Tetragonal Mg5Ge3H from first principles

Mg5Ge3H was modelled from Ca5Ge3H (I4/mcm) by replacing Ca by Mg.

Method
We optimised the atoms and lattice with plane-wave PBE in VASP, keeping the symmetry. For comparison we relaxed it with the machine-learned potential PET-OMAD-S.

Computing times, on virtual CPUs of a shared server
Method | k-points | One run
PBE (VASP) | 5×5×5 | 2 min on 4 CPUs
r2SCAN (VASP) | 5×5×5 | 10 min on 1 CPU
PET-OMAD-S | n/a | under 1 s on 1 CPU
One run is the wall time to compute the 18-atom cell from scratch, at fixed geometry with those k-points, plus any analysis of its bands, orbitals and charges, which differs between methods.

The density of states is a broadened average over interpolated bands, and can be 20% or more from the value at the Fermi level itself.

Structure
data_Mg5Ge3H
_symmetry_space_group_name_H-M 'I4/mcm'
_symmetry_Int_Tables_number 140
_cell_length_a 6.93
_cell_length_b 6.93
_cell_length_c 13.438
_cell_angle_alpha 90
_cell_angle_beta 90
_cell_angle_gamma 90
loop_
_atom_site_label
_atom_site_fract_x
_atom_site_fract_y
_atom_site_fract_z
H1 0 0.5 0.25
Mg1 0 0 0
Mg2 0.1648 0.3352 0.1526
Ge1 0 0 0.25
Ge2 0.3702 0.1298 0

Properties
Property | Method and value
Formation energy (eV/atom) | PBE gives −0.193, PET-OMAD-S gives −0.218
Volume per atom (Å³) | PBE gives 17.93, PET-OMAD-S gives 17.37
Bulk modulus (GPa) | PET-OMAD-S gives 57
Density of states within 0.4 eV of E_F (states/eV per atom) | PBE gives 0.24

It has no band gap in PBE, and the states at the Fermi level are mainly Ge p.

Stability
At 0 K, PET-OMAD-S finds no imaginary vibration at the zone centre.